Computed properties of AgGe2Te3 (C2/m)

AgGe2Te3 was derived from AgGe2Te3 (Immm) by rearranging the Ge and Ag atoms into a pattern of space group C2/m.

Method
The geometry is from r2SCAN (VASP, 500 eV cutoff) under symmetry constraints. Values from PBEsol (GPAW) and the machine-learned potential MACE-MPA-0 follow a separate relaxation.

Computing times, on virtual CPUs of a shared AMD EPYC server
Method | k-points | One run
r2SCAN (VASP) | 5×5×5 | not given
r2SCAN (GPAW) | 5×5×5 | 4.8 min on 8 CPUs
PBEsol (GPAW) | 5×5×5 | 3.1 min on 4 CPUs
mBEEF (VASP) | 5×5×5 | not given
HSE06 (VASP) | 6×6×6 | not given
MACE-MPA-0 | n/a | under 1 s on 1 CPU
One run is the wall time to compute the 12-atom cell from scratch, at fixed geometry with those k-points, plus any analysis of its bands, orbitals and charges, which differs between methods. HSE06 (VASP) takes its exact exchange from every second k-point along each axis.

The density of states is a broadened average over interpolated bands, and can be 20% or more from the value at the Fermi level itself.

Properties
Property | r2SCAN | PBEsol | MACE-MPA-0
Formation energy (eV/atom) | −0.031 | −0.082 | −0.087
Volume per atom (Å³) | 25.59 | 24.50 | 26.40
Bulk modulus (GPa) | n/a | n/a | 48
Density of states within 0.4 eV of E_F (states/eV per atom) | 0.38 | 0.38 | n/a

It has no band gap in r2SCAN. It has none in HSE06 either.

Stability
At 0 K, MACE-MPA-0 finds it unstable, with imaginary vibration at the zone centre (down to 35i cm⁻¹).

Structure
Monoclinic, C2/m (No. 12), with a = 7.195 Å, b = 12.521 Å, c = 7.224 Å, β = 109.3°
Ge 2c (0, 0, 1/2), 2b (0, 1/2, 0), 4g (0, 0.1603, 0)
Ag 4h (0, 0.3312, 1/2)
Te 8j (0.249, 0.3346, 0.249), 4i (0.249, 0, 0.249)